Ge3Si5C5Sn3 (R3m)

The starting structure is that of SiC (F-43m), with 3/8 of the C replaced by Ge and 3/8 of the Si replaced by Sn in one ordered arrangement.

Method
The geometry is from PBE (VASP, 520 eV cutoff) under symmetry constraints. Values from the machine-learned potential PET-OMat-S follow a separate relaxation.

Computing times, on virtual CPUs of a shared server
Method | k-points | One run
PBE (VASP) | 10×10×10 | 3.9 min on 16 CPUs
PET-OMat-S | n/a | under 1 s on 1 CPU
One run is the wall time to compute the 16-atom cell from scratch, at fixed geometry with those k-points, plus any analysis of its bands, orbitals and charges, which differs between methods.

The density of states is a broadened average over interpolated bands, and can be 20% or more from the value at the Fermi level itself. The formation energy's elemental references include diamond-cubic C.

Properties
Method | Formation energy (eV/atom) | Volume per atom (Å³) | Bulk modulus (GPa) | Density of states within 0.4 eV of E_F (states/eV per atom)
PBE | 0.481 | 16.69 | n/a | 0.12
PET-OMat-S | 0.466 | 16.63 | 102 | n/a

It has no band gap in PBE.

Stability
At 0 K, PET-OMat-S finds no imaginary vibration in a supercell of 64 atoms. In PBE it is unstable against its elements.

Structure
data_Ge3Si5C5Sn3
_symmetry_space_group_name_H-M 'R3m'
_symmetry_Int_Tables_number 160
_cell_length_a 3.592
_cell_length_b 3.592
_cell_length_c 71.699
_cell_angle_alpha 90
_cell_angle_beta 90
_cell_angle_gamma 120
loop_
_atom_site_label
_atom_site_fract_x
_atom_site_fract_y
_atom_site_fract_z
C1 0 0 0.6218
C2 0 0 0.8739
C3 0 0 0.499
C4 0 0 0.1246
C5 0 0 0.3766
Si1 0 0 0.5955
Si2 0 0 0.2145
Si3 0 0 0.0983
Si4 0 0 0.7174
Si5 0 0 0.35
Ge1 0 0 0.0027
Ge2 0 0 0.2479
Ge3 0 0 0.7507
Sn1 0 0 0.9658
Sn2 0 0 0.8427
Sn3 0 0 0.4684